Relaxed structures: TiVO4

In TiVO4, one V atom in 4 was replaced by Nb or Sb. All runs used one cell of 24 atoms, in which the atoms and the lattice relaxed.

Nb substituting for V in TiVO4 (P-421m), 1 in 4, spin-polarized, relaxed in PBEsol (VASP):
24
Lattice="4.6028 4.6028 0 -4.5935 4.5935 0 4.5981 0.0047 5.8372" pbc="T T T"
Ti 0.007 6.897 0.612
O 3.207 3.697 0.741
O 1.4 5.504 0.741
O 1.396 0.905 0.756
Ti 0.002 2.299 0.827
O -1.391 3.693 0.756
O 0.936 3.233 2.237
V -2.294 4.596 2.23
V 2.304 4.6 2.153
O -0.914 5.976 2.172
O 3.671 5.968 2.237
O 0.928 7.819 2.172
Nb 4.6 2.304 3.624
O 3.198 3.706 3.628
O 1.409 5.495 3.628
O 5.988 5.519 3.608
V 4.605 6.902 3.608
O 3.222 8.285 3.608
O 3.691 1.394 5.138
O 0.914 3.211 5.079
O 5.51 3.213 5.138
Ti 6.902 4.605 5.117
O 3.693 5.99 5.079
Ti 2.304 4.6 5.157

Sb substituting for V in TiVO4 (P-421m), 1 in 4, spin-polarized, relaxed in PBEsol (VASP):
24
Lattice="4.5965 4.5965 0 -4.585 4.585 0 4.5908 0.0058 5.8774" pbc="T T T"
Ti 0.009 6.886 0.586
O 3.203 3.691 0.731
O 1.399 5.496 0.731
O 1.392 0.906 0.767
O -1.387 3.685 0.767
Ti 0.003 2.295 0.876
O 0.944 3.236 2.237
V 2.301 4.594 2.163
O -0.92 5.957 2.159
O 3.659 5.951 2.237
O 0.937 7.815 2.159
V -2.29 4.588 2.271
O 5.975 5.517 3.624
V 4.599 6.892 3.643
O 3.224 8.267 3.624
Sb 4.594 2.301 3.656
O 3.185 3.71 3.668
O 1.417 5.477 3.668
O 0.915 3.208 5.113
O 3.687 5.98 5.113
O 3.683 1.39 5.174
O 5.505 3.212 5.174
Ti 2.301 4.594 5.226
Ti 6.892 4.599 5.163
